Relaxed structures: GeSiO4

Superlattices of GeSiO4 and HfSiO4 were built with (001) interfaces. Each has n planes of Ge and then n of Hf, and n was varied. Each stands free: its atoms and lattice relaxed, so the two kinds of layer share one in-plane lattice. The two pure crystals are given unstrained, in the same structure.

HfGeSi2O8 (Imm2), 1 + 1 superlattice, unstable to distortion according to a learned potential, relaxed in PBEsol (VASP):
{"group": "Imm2", "cell": {"a": 6.14, "b": 6.367, "c": 5.788}, "sites": [["Ge", "2a", 0, 0, 0.2554], ["Hf", "2b", 0, 0.5, 0.4969], ["O", "4c", 0.1958, 0.5, 0.7798], ["O", "4c", 0.2, 0.5, 0.2194], ["O", "4d", 0, 0.1845, 0.515], ["O", "4d", 0, 0.1876, 0.9888], ["Si", "2a", 0, 0, 0.7428], ["Si", "2b", 0, 0.5, 0.9988]]}
